Crystal record: PbGe3Sn8S8Te2Se2 (Cm)

This crystal was derived from PbSn2S2Se (Cmc21) by making a 2 + 2 superlattice of Se and Te (001) planes ({110} on the underlying tetragonal axes), then replacing 75% of the Pb by Ge in an ordered pattern.

Structure relaxed by r2SCAN in the program VASP. Also run on that structure: the hybrid HSE06 (VASP).

Computing times, on virtual CPUs of a shared Intel Xeon server
Method | k-points | One run
r2SCAN (VASP) | 4×4×2 | 3.8 min on 16 CPUs
HSE06 (VASP) | 2×2×1 | 5.9 min on 16 CPUs
One run is the wall time to compute the 24-atom cell from scratch, at fixed geometry with those k-points, plus any analysis of its bands, orbitals and charges, which differs between methods.

A machine-learned potential finds that this structure, once disturbed, distorts and gains at least 9 meV per atom. Spin-orbit coupling is left out of the properties listed below, though the crystal holds Pb and Te. The formation energy's elemental references include the S8 molecule.

Property | r2SCAN | HSE06
Band gap (eV) | 0.89 | 1.18
Formation energy (eV/atom) | −0.331 | n/a
Volume per atom (Å³) | 27.29 | n/a
Harmonic-mean electron mass (m_e) | 0.509 | n/a

In r2SCAN the gap is direct in this ordered cell. PBEsol in the program VASP disagrees on the band gap, giving 0.26 eV.

At 0 K, the machine-learned potential PET-MAD-S 1.6 finds it unstable, with imaginary vibration at the zone centre (down to 100i cm⁻¹).

The crystal is monoclinic, Cm (No. 8), with a = 6.072 Å, b = 17.989 Å, c = 11.993 Å, β = 90.7°. Its sites are S 4b (0.205, 0.1490, 0.4879), 4b (0.197, 0.1515, 0.9857), 4b (0.301, 0.3520, 0.2346), 4b (0.305, 0.3370, 0.7323); Te 2a (0.281, 0, 0.2299), 2a (0.726, 0, 0.4806); Se 2a (0.243, 0, 0.7261), 2a (0.775, 0, 0.9994); Sn 4b (0.220, 0.1649, 0.2699), 4b (0.229, 0.1628, 0.7667), 4b (0.278, 0.3386, 0.0175), 4b (0.284, 0.3319, 0.5138); Ge 2a (0.220, 0, 0.5077), 2a (0.205, 0, 0.9969), 2a (0.767, 0, 0.2403); Pb 2a (0.745, 0, 0.7508).